Orthorhombic Er2Fe5Pb from first principles

The starting structure is that of La2Zn5Sn (Cmcm), with La replaced by Er, Zn replaced by Fe, and Sn replaced by Pb.

Method
VASP relaxed the atoms and the lattice in PBE, with PBE PAW potentials (Fe_pv, Er_3, Pb_d), a 520 eV cutoff, Gaussian smearing of 0.1 eV and 7×7×3 k-points along the computed cell's own vectors. The spins are collinear and spin–orbit coupling is left out, so no moment has an orbital part. An atom's moment is the part within a sphere round it, so the atoms' moments needn't add up to the cell's. In a test, such moments on V to Ni lay typically 0.2 to 0.4 μB from measured ordered moments. In a test, a search of spin orders like the one below ended with antiparallel spins for three in four known antiferromagnets, and with parallel ones for seven in eight ferromagnets.

Computing times, on virtual CPUs of a shared server
Method | k-points | Work | Runs | Total CPU time
PBE (VASP) | 7×7×3 | 1 cell of 16 atoms, relaxed | 6 | 25 h
A total includes any relaxation, mostly from another method's geometry, and further runs for band edges, spin states, other properties or references, whose cells and meshes can differ.

The 4f electrons of Er are frozen in the core, as in Er³⁺, so no computed moment includes theirs. By Hund's rules the free ion has 9 μB, from spin and orbit together, and a crystal's field can lower that. The PBE formation energy is against the pure elements, each relaxed by the same method, and has no fitted corrections. In a test on known compounds, such values lay typically 0.05 eV per atom from measured enthalpies, and over 0.18 in one case of ten. It doesn't show whether the crystal is stable against other compounds.

Structure
The crystal is orthorhombic, Cmcm (No. 63), with a = 4.165 Å, b = 15.596 Å, c = 8.764 Å. These and the sites are of the conventional cell, and the computed one has 16 atoms.

Element | Site | Position | Spin moment in PBE, without the 4f electrons of Er (μB)
Fe | 8f | 0, 0.1797, 0.1184 | 2.15
Fe | 8f | 0, 0.3264, 0.0100 | 2.23
Fe | 4c | 0, 0.6161, 1/4 | 2.56
Er | 4c | 0, 0.2031, 3/4 | −0.26
Er | 4a | 0, 0, 0 | −0.21
Pb | 4c | 0, 0.4453, 1/4 | −0.06

Results
Property | Method and value
Net spin moment of the 16-atom cell, without the 4f electrons of Er | PBE gives 21.40 μB
Formation energy | PBE gives 0.012 eV/atom
Volume | PBE gives 17.79 Å³ per atom

In PBE the state given has parallel spins, and no gap or one of under 0.1 eV. Its spins started with sizes of 3 μB on Fe. The crystal was first relaxed from a start with parallel spins, and two other patterns of signs were then tried at that geometry. The first state is the one given. The nearest other had antiparallel spins that cancel, and lay 30 meV per atom of Fe above it. An order that wasn't tried may lie lower. The relaxation kept the symmetry of the atoms and their starting spins. Any distortions of under 0.02 Å were then averaged out.